LiScSn2O6 (R3)

This crystal was built from LiScPb2O6 (R3) by replacing Pb by Sn.

Structure relaxed by r2SCAN in our DFT code. Also run on that structure: the hybrid HSE06 (VASP) and MGGAC (VASP). Relaxed separately: PBEsol (our DFT code).

Computing times, on virtual CPUs of a shared AMD EPYC server
Method | k-points | One run
r2SCAN (our DFT code) | 6×6×6 | 59 s on 1 CPU
PBEsol (our DFT code) | 6×6×6 | 32 s on 1 CPU
MGGAC (VASP) | 6×6×6 | not given
HSE06 (VASP) | 3×3×3 | not given
M06-SX (VASP) | 3×3×3 | not given
One run is the wall time to compute the 10-atom cell from scratch, at fixed geometry with those k-points, plus any analysis of its bands, orbitals and charges, which differs between methods.

MGGAC is a meta-GGA whose exchange comes from a model hole and depends on the kinetic energy density alone.

The crystal is trigonal (R3). Its primitive cell in POSCAR format:
LiScSn2O6
1.0
2.6511 -1.5306 4.7089
0 3.0612 4.7089
-2.6511 -1.5306 4.7089
Li O Sc Sn
1 6 1 2
Direct
0.0074 0.0074 0.0074
0.0826 0.6711 0.4071
0.6711 0.4071 0.0826
0.4071 0.0826 0.6711
0.182 0.5679 0.8986
0.5679 0.8986 0.182
0.8986 0.182 0.5679
0.4961 0.4961 0.4961
0.7866 0.7866 0.7866
0.2869 0.2869 0.2869

Li has 6 O at 2.06 to 2.40 Å; Sc has 6 O at 2.05 to 2.20 Å; Sn has 6 O at 2.03 to 2.12 Å.

Property | Method and value
Band gap (eV) | r2SCAN gives 3.38, HSE06 gives 4.37, PBEsol gives 2.67, MGGAC gives 3.85
Formation energy (eV/atom) | r2SCAN gives −2.376, PBEsol gives −2.230
Volume per atom (Å³) | r2SCAN gives 11.46, PBEsol gives 11.47
Mean static permittivity | r2SCAN gives 13.7, PBEsol gives 14.7
Bulk modulus (GPa) | PBEsol gives 142
Harmonic-mean electron mass (m_e) | r2SCAN gives 0.421, PBEsol gives 0.417, MGGAC gives 0.419
Long-wavelength refractive index | r2SCAN gives 2.01, PBEsol gives 2.12

In r2SCAN the gap is indirect; the valence edge is mainly O p; the conduction edge is mainly Sn s, O s and O p.

At 0 K, r2SCAN finds no imaginary vibration at the zone centre.